Crystal record: GdMoRe3Si2 (Pnnm)

The starting structure is that of NdRe4Si2 (Pnnm), with Nd replaced by Gd, and the Re on one of its sites replaced by Mo.

VASP relaxed the atoms and the lattice in PBE+U, with PBE PAW potentials (Si, Mo_pv, Gd, Re), a 520 eV cutoff, Gaussian smearing of 0.1 eV, U = 6 eV on Gd f and 4×2×6 k-points along the computed cell's own vectors. The spins are collinear and spin–orbit coupling is left out, so no moment has an orbital part. An atom's moment is the part within a sphere round it, so the atoms' moments needn't add up to the cell's. In a test, a search of spin orders like the one below ended with antiparallel spins for three in four known antiferromagnets, and with parallel ones for seven in eight ferromagnets.

Computing times, on virtual CPUs of a shared server
Method | k-points | Work | Runs | Total CPU time
PBE+U (VASP) | 4×2×6 | 1 cell of 28 atoms, relaxed | 5 | 33 h
A total includes any relaxation, mostly from another method's geometry, and further runs for band edges, spin states, other properties or references, whose cells and meshes can differ.

The PBE+U formation energy is against the pure elements, each relaxed by the same method, and has no fitted corrections. In a test on known compounds, such values lay typically 0.05 eV per atom from measured enthalpies, and over 0.18 in one case of ten. It doesn't show whether the crystal is stable against other compounds.

Property | Method and value
Net spin moment of the 28-atom cell | PBE+U gives 28.20 μB
Formation energy | PBE+U gives −0.381 eV/atom
Volume | PBE+U gives 16.96 Å³ per atom

In PBE+U the state given has parallel spins, and no gap or one of under 0.1 eV. Its spins started with sizes of 7 μB on Gd. The crystal was first relaxed from a start with parallel spins, and two other patterns of signs were then tried at that geometry. The first state is the one given. The nearest other had antiparallel spins that cancel, and lay within 1 meV per atom of Gd of it, above or below. So small a difference leaves the true order open. The relaxation kept the symmetry of the atoms and their starting spins. Any distortions of under 0.02 Å were then averaged out.

The crystal is orthorhombic (Pnnm). Its 28-atom cell in fractional coordinates:
a, b, c = 7.176, 15.639, 4.232 Å; α, β, γ = 90°, 90°, 90°
Si 0.8305 0.4745 0
Si 0.1695 0.5255 0
Si 0.3305 0.0255 0.5
Si 0.6695 0.9745 0.5
Si 0.2993 0.2741 0
Si 0.7007 0.7259 0
Si 0.7993 0.2259 0.5
Si 0.2007 0.7741 0.5
Mo 0.1368 0.0534 0
Mo 0.8632 0.9466 0
Mo 0.6368 0.4466 0.5
Mo 0.3632 0.5534 0.5
Gd 0.5867 0.1182 0
Gd 0.4133 0.8818 0
Gd 0.0867 0.3818 0.5
Gd 0.9133 0.6182 0.5
Re 0.7303 0.3184 0
Re 0.2697 0.6816 0
Re 0.2303 0.1816 0.5
Re 0.7697 0.8184 0.5
Re 0.4368 0.419 0
Re 0.5632 0.581 0
Re 0.9368 0.081 0.5
Re 0.0632 0.919 0.5
Re 0.9929 0.208 0
Re 0.0071 0.792 0
Re 0.4929 0.292 0.5
Re 0.5071 0.708 0.5

Spin moments in μB, in the same order of atoms:
PBE+U: −0.01 −0.01 −0.01 −0.01 −0.01 −0.01 −0.01 −0.01 −0.01 −0.01 −0.01 −0.01 6.89 6.89 6.89 6.89 −0.04 −0.04 −0.04 −0.04 −0.03 −0.03 −0.03 −0.03 −0.02 −0.02 −0.02 −0.02